WTiSe2O2 (Imm2)

This crystal was built from WTiO4 (I41md; itself made from TiO2 by substitution) by replacing 50% of the O by Se in an ordered pattern.

VASP relaxed the cell in r2SCAN, with PBE PAW potentials (O, Ti_sv, Se, W_sv), a 520 eV cutoff, Gaussian smearing of 0.1 eV. That geometry also served for the hybrid HSE06 (VASP). A copy was also relaxed with PBEsol (VASP).

Computing times, on virtual CPUs of a shared Intel Xeon server
Method | k-points | One run
r2SCAN (VASP) | 7×7×7 | not given
r2SCAN (GPAW) | 7×7×7 | 10 min on 8 CPUs
PBEsol (VASP) | 7×7×7 | not given
OFR2 (VASP) | 7×7×7 | not given
LAK (VASP) | 7×7×7 | not given
HSE06 (VASP) | 6×6×6 | not given
PBEsol+DMFT (w2dynamics) | 8×8×8 | not given
One run is the wall time to compute the 12-atom cell from scratch, at fixed geometry with those k-points, plus any analysis of its bands, orbitals and charges, which differs between methods. HSE06 (VASP) takes its exact exchange from every second k-point along each axis. DMFT's k-points and times are for primitive cells, which can have fewer atoms, and one run covers its bands and all the iterations of its loop.

The cell's proportions changed by 36% as it relaxed. HSE06 tends to make a metal's bands too wide and its moments too large, so a GGA is often nearer to measurement. The density of states is a broadened average over interpolated bands, and can be 20% or more from the value at the Fermi level itself.

The crystal is orthorhombic (Imm2). Its primitive cell in POSCAR format:
WTiSe2O2
1.0
4.4678 -3.2896 3.1792
-4.4678 3.2896 3.1792
-4.4678 -3.2896 -3.1792
Se O Ti W
4 4 2 2
Direct
0.2519 0.4627 0.2107
0.2519 0.0412 0.7893
0.7514 0.9728 0.2214
0.7514 0.5301 0.7786
0.8081 0.4968 0.3113
0.1855 0.4968 0.6887
0.3148 0.0062 0.3086
0.6976 0.0062 0.6914
0.5228 0.5228 0
0.2393 0.7393 0.5
0.9756 0.9756 0
0.7495 0.2495 0.5

Property | Method and value
Formation energy (eV/atom) | r2SCAN gives −1.518, PBEsol gives −1.427
Volume per atom (Å³) | r2SCAN gives 15.58, PBEsol gives 15.27
Density of states within 0.4 eV of E_F (states/eV per atom) | r2SCAN gives 0.48, HSE06 gives 0.24, PBEsol gives 0.56

It has no band gap in r2SCAN, and the states at the Fermi level are mainly W d and Ti d. It has none in HSE06 either. Dynamical mean-field theory (PBEsol+DMFT in w2dynamics; U = 4.6 eV and J = 0.57 eV on Ti d; a static U of 8 eV on O p and 3 eV on Se p) describes the paramagnet at 600 K. Such results depend on U and J, and some true Mott insulators stay metals. The paramagnet is a Fermi liquid. It has a mass enhancement of 1.1 and no large unscreened d moment.

At 0 K, the machine-learned potential PET-MAD-S 1.6 finds it unstable, with imaginary vibration at the zone centre (down to 73i cm⁻¹).